Crystal record: InGaBSb3 (P3m1)

This crystal was modelled from InGaBP3 (P3m1; itself made from InP by substitution) by replacing P by Sb.

The geometry is from PBEsol (VASP, 520 eV cutoff) under symmetry constraints. Values from the machine-learned potential PET-OMAD-S follow a separate relaxation.

Computing times, on virtual CPUs of a shared server
Method | k-points | One run
PBEsol (VASP) | 10×10×4 | not given
SCAN (GPAW) | 10×10×4 | 2.9 min on 6 CPUs
HSE06 (VASP) | 6×6×2 | not given
PET-OMAD-S | n/a | under 1 s on 1 CPU
One run is the wall time to compute the 6-atom cell from scratch, at fixed geometry with those k-points, plus any analysis of its bands, orbitals and charges, which differs between methods.

The density of states is a broadened average over interpolated bands, and can be 20% or more from the value at the Fermi level itself.

Property | Method and value
Formation energy (eV/atom) | PBEsol gives 0.270, PET-OMAD-S gives 0.249
Volume per atom (Å³) | PBEsol gives 26.77, PET-OMAD-S gives 26.52
Bulk modulus (GPa) | PET-OMAD-S gives 54
Density of states at E_F (states/eV per atom) | PBEsol gives 0.12

It has no band gap in PBEsol. Local-orbital RPBE in the program SIESTA disagrees on the volume per atom, giving 29.42 Å³.

At 0 K, PET-OMAD-S finds a vibration that is very soft or unstable. In PBEsol it is unstable against its elements.

Trigonal, P3m1 (No. 156), with a = 4.194 Å, c = 10.546 Å
B 1b (1/3, 2/3, 0.3373)
Sb 1a (0, 0, 0.7397), 1c (2/3, 1/3, 0.3985), 1b (1/3, 2/3, 0.1219)
Ga 1c (2/3, 1/3, 0.6488)
In 1a (0, 0, 0.0038)